Relaxed structures: LiBrF4

One point defect at a time was put into LiBrF4: F vacancy; Br interstitial. The perfect cell has 48 atoms. Its lattice was held, and the atoms relaxed.

LiBrF4 (I-4), relaxed in r2SCAN:
{"group": "I-4", "cell": {"a": 6.428, "c": 4.381}, "sites": [["Br", "2d", 0, 0.5, 0.75], ["F", "8g", 0.0919, 0.7826, 0.7508], ["Li", "2a", 0, 0, 0]]}

LiBrF4 (I-4), relaxed in r2SCAN+D4:
{"group": "I-4", "cell": {"a": 6.417, "c": 4.28}, "sites": [["Br", "2c", 0, 0.5, 0.25], ["F", "8g", 0.0938, 0.2176, 0.251], ["Li", "2a", 0, 0, 0]]}

A neutral F vacancy in LiBrF4 (I-4), 48-atom cell, spin-polarized, relaxed in r2SCAN:
47
Lattice="0 0 8.7625 6.4282 6.4282 4.3813 -6.4282 6.4282 4.3813" pbc="T T T"
F -0.598 1.433 1.089
Li -3.144 3.23 2.266
F -3.781 4.633 3.314
Li -0.042 6.364 4.405
F -1.762 3.813 5.341
F 0.716 4.959 5.319
Br 0.035 3.179 5.424
F -0.624 1.401 5.541
F 1.836 2.539 5.466
F -0.554 7.792 5.467
Li 3.223 3.226 6.51
Li -3.17 3.377 6.5
F -1.266 5.585 7.531
F 1.396 6.972 7.548
F -3.933 4.647 7.597
Br -3.329 6.456 7.6
F -2.653 8.26 7.595
F 2.679 4.586 7.69
Br 3.216 6.424 7.741
F 3.767 8.251 7.764
F 5.028 5.893 8.014
Li -0.08 6.407 8.61
Li -0.03 0.046 8.745
Br -0.002 3.265 9.841
F 0.579 5.076 9.822
F -0.546 7.846 9.774
F 1.833 9.104 9.834
Br 0.011 9.666 9.809
F -1.814 10.265 9.8
F 0.555 11.502 9.818
F 1.817 2.651 9.86
F -1.818 3.823 9.867
Li 5.649 5.976 9.854
F 5.095 5.993 11.805
F 2.67 4.689 11.904
F -1.398 5.878 12.002
Br -3.216 6.459 12.034
Br 3.182 6.52 11.959
F -2.619 8.275 12.014
F 3.711 8.34 12.004
F -5.041 7.034 12.055
F 1.391 7.034 12.077
F 1.933 8.957 14.265
Br 0.152 9.561 14.284
F -1.644 10.345 14.335
F 0.766 11.361 14.336
Li -3.145 9.648 15.252

A neutral F vacancy in LiBrF4 (I-4), 48-atom cell, spin-polarized, relaxed in PBEsol:
47
Lattice="0 0 9.2362 6.4882 6.4882 4.6181 -6.4882 6.4882 4.6181" pbc="T T T"
F -0.534 1.399 1.097
Li -3.179 3.22 2.42
F -3.765 4.659 3.477
F 0.684 5.066 5.582
F -1.777 3.887 5.689
F -0.518 7.872 5.721
F 1.841 2.669 5.835
Br 0.033 3.284 5.773
F -0.599 1.497 5.963
Li -3.224 3.401 6.807
Li 3.255 3.257 6.924
F -3.96 4.726 7.878
Br -3.325 6.523 7.882
F -2.705 8.344 7.888
F 1.426 6.936 7.989
F -1.29 5.642 8.059
F 2.809 4.622 8.168
Br 3.261 6.483 8.245
F 3.725 8.336 8.257
F 5.089 6.042 8.607
Li -0.065 6.427 9.117
F 1.839 2.709 10.342
F -0.489 7.892 10.297
F 1.832 9.256 10.325
Br -0.016 9.737 10.314
F -1.865 10.243 10.34
F 0.441 11.599 10.287
Br -0.002 3.252 10.37
F 0.526 5.079 10.378
Li 5.767 6.126 10.422
F -1.836 3.748 10.457
F 5.131 6.098 12.377
F 2.748 4.737 12.484
Br 3.213 6.581 12.545
F 3.682 8.418 12.594
F -1.411 5.961 12.675
Br -3.242 6.496 12.678
F -5.083 7.028 12.681
F 1.406 7.054 12.691
F -2.689 8.326 12.656
Li -0.032 6.461 13.831
Li 6.45 6.517 13.762
F 1.946 9.059 15.093
Br 0.151 9.653 15.075
F -1.646 10.397 15.099
F 0.752 11.461 15.168
Li -3.186 9.747 16.014

A neutral F vacancy in LiBrF4 (I-4), 48-atom cell, spin-polarized, relaxed in r2SCAN+D4:
47
Lattice="0 0 8.5603 6.417 6.417 4.2802 -6.417 6.417 4.2802" pbc="T T T"
F -0.612 1.44 1.091
Li -3.136 3.237 2.213
F -3.783 4.634 3.251
Li -0.046 6.347 4.333
F -1.755 3.788 5.189
F 0.728 4.93 5.203
F 1.837 2.504 5.308
Br 0.039 3.151 5.277
F -0.62 1.376 5.371
F -0.565 7.79 5.36
Li -3.154 3.375 6.357
F -1.267 5.586 7.307
F 1.387 6.969 7.362
F -3.923 4.635 7.452
F 2.656 4.571 7.497
Br -3.33 6.446 7.458
Br 3.204 6.405 7.536
F -2.646 8.247 7.454
F 3.766 8.226 7.569
F 5.016 5.862 7.771
Li -0.09 6.398 8.401
Li -0.028 0.049 8.571
Br -0.002 3.266 9.621
F -1.813 3.84 9.624
F 0.59 5.072 9.593
Li 5.624 5.948 9.609
F -0.556 7.838 9.552
F 1.834 9.072 9.617
Br 0.019 9.651 9.589
F -1.799 10.271 9.562
F 0.579 11.48 9.615
F 1.808 2.633 9.653
Li -3.198 9.632 10.613
F 5.086 5.977 11.55
F 2.661 4.68 11.649
F -1.398 5.872 11.724
Br 3.175 6.51 11.7
F -2.61 8.272 11.749
F 3.721 8.325 11.744
Br -3.212 6.459 11.765
F -5.034 7.039 11.787
F 1.386 7.028 11.809
F 1.929 8.947 13.926
Br 0.152 9.553 13.951
F -1.644 10.339 13.998
F 0.765 11.353 13.991
Li -3.135 9.631 14.911

A neutral Br interstitial in LiBrF4 (I-4), 48-atom cell, spin-polarized, relaxed in r2SCAN:
49
Lattice="0 0 8.7625 6.4282 6.4282 4.3813 -6.4282 6.4282 4.3813" pbc="T T T"
Br -0.007 3.196 3.288
F 2.816 4.4 3.289
Li -0.088 0.128 4.563
Li 0.087 6.311 4.608
F -0.567 7.827 5.501
F -0.522 1.379 5.946
F 1.809 2.676 5.937
F -1.824 3.725 5.946
Br -0.006 3.204 6.008
F 0.514 5.032 5.958
F -2.909 8.148 7.505
F -1.545 5.872 7.609
Br -3.408 6.311 7.612
F -5.223 6.808 7.608
F 1.273 7.143 7.615
F -3.955 4.479 7.729
F 2.678 4.733 7.729
Br 3.108 6.598 7.711
F 3.601 8.414 7.7
F 4.947 6.108 7.793
Li -0.159 6.539 8.603
Br -0.012 3.178 9.329
F -0.536 1.361 9.405
F 1.816 2.665 9.379
F -1.837 3.7 9.389
F 0.516 4.993 9.389
F -0.695 7.826 9.84
F 0.68 11.389 9.815
F 1.775 8.921 9.905
Br -0.006 9.608 9.86
F -1.788 10.296 9.879
Li 3.099 3.109 10.721
Li -3.096 3.29 10.764
Li 3.07 9.467 11.13
Li -3.079 9.774 11.12
F -3.532 4.672 11.932
F 5.141 5.674 11.97
Br -3.037 6.51 12.023
F -4.9 6.943 11.979
F -1.222 6.013 12.064
Br 3.308 6.216 12.083
F 3.745 8.079 12.118
F -2.491 8.344 12.123
F 1.469 6.711 12.19
F 1.822 9.075 14.233
Br 0 9.65 14.234
F -1.824 10.213 14.204
F 0.568 11.474 14.236
Li 0.145 12.688 17.351

A neutral Br interstitial in LiBrF4 (I-4), 48-atom cell, spin-polarized, relaxed in PBEsol:
49
Lattice="0 0 9.2362 6.4882 6.4882 4.6181 -6.4882 6.4882 4.6181" pbc="T T T"
Br -0.009 3.223 3.464
F 2.871 4.462 3.455
Li -0.098 0.11 4.773
Li 0.089 6.361 4.793
F -0.494 7.877 5.774
F -0.479 1.389 6.18
F 1.827 2.742 6.198
Br -0.005 3.229 6.239
F -1.838 3.714 6.207
F 0.469 5.07 6.185
Li 3.358 3.37 7.098
F -2.942 8.211 7.925
F -1.554 5.93 8.044
Br -3.42 6.366 8.045
F 1.287 7.142 8.023
F -3.922 4.523 8.149
F 2.7 4.775 8.124
Br 3.132 6.643 8.114
F -5.252 6.837 8.067
F 3.599 8.475 8.084
F 4.979 6.17 8.221
Li -0.151 6.585 9.074
Br -0.007 3.218 9.925
F -0.494 1.386 9.962
F 1.834 2.744 9.979
F -1.847 3.695 9.983
F 0.481 5.049 9.963
F 0.589 11.525 10.348
F -0.6 7.891 10.363
F 1.812 9.114 10.436
Br -0.005 9.708 10.393
F -1.822 10.303 10.426
Li 3.126 3.132 11.367
Li -3.132 3.322 11.382
Li 3.12 9.567 11.722
F -3.555 4.728 12.56
F 5.186 5.794 12.628
F -1.247 6.103 12.713
Br 3.341 6.294 12.729
Br -3.079 6.574 12.673
F -4.946 7.008 12.653
F 3.777 8.16 12.746
F 1.496 6.77 12.848
F -2.579 8.419 12.768
F 1.842 9.233 15.011
Br -0.005 9.725 15.005
F -1.853 10.213 14.999
F 0.485 11.573 14.998
Li 0.138 12.833 18.297

A neutral Br interstitial in LiBrF4 (I-4), 48-atom cell, spin-polarized, relaxed in r2SCAN+D4:
49
Lattice="0 0 8.5603 6.417 6.417 4.2802 -6.417 6.417 4.2802" pbc="T T T"
F -3.533 4.637 3.108
Br -0.008 3.192 3.21
F 2.772 4.404 3.207
Li -0.081 0.123 4.486
Li 0.078 6.302 4.52
F -0.587 7.814 5.39
F -0.541 1.382 5.836
F 1.803 2.656 5.809
F -1.818 3.74 5.815
F 0.533 5.024 5.844
Br -0.006 3.203 5.887
F -1.536 5.891 7.421
Br -3.398 6.327 7.445
F -5.21 6.828 7.447
F 1.298 7.134 7.431
F -2.899 8.162 7.361
Br 3.129 6.577 7.53
F 3.632 8.388 7.518
F -3.953 4.496 7.556
F 2.698 4.715 7.564
F 4.966 6.081 7.603
Li -0.138 6.53 8.4
F 1.812 2.635 9.139
Br -0.01 3.168 9.094
F -1.829 3.712 9.141
F -0.554 1.358 9.179
F 0.535 4.977 9.155
F -0.698 7.815 9.615
Br -0.005 9.593 9.629
F -1.784 10.286 9.643
F 0.686 11.371 9.591
F 1.773 8.903 9.668
Li 3.092 3.11 10.46
Li -3.087 3.272 10.495
Li 3.063 9.472 10.872
Li -3.069 9.739 10.862
F 5.104 5.664 11.685
Br -3.038 6.474 11.747
F -4.899 6.906 11.686
F -1.227 5.972 11.789
Br 3.274 6.216 11.799
F 3.713 8.076 11.85
F -2.483 8.306 11.849
F 1.438 6.717 11.892
F 1.815 9.037 13.896
Br 0.001 9.629 13.911
F -1.817 10.208 13.872
F 0.586 11.446 13.927
Li 0.125 12.663 16.944
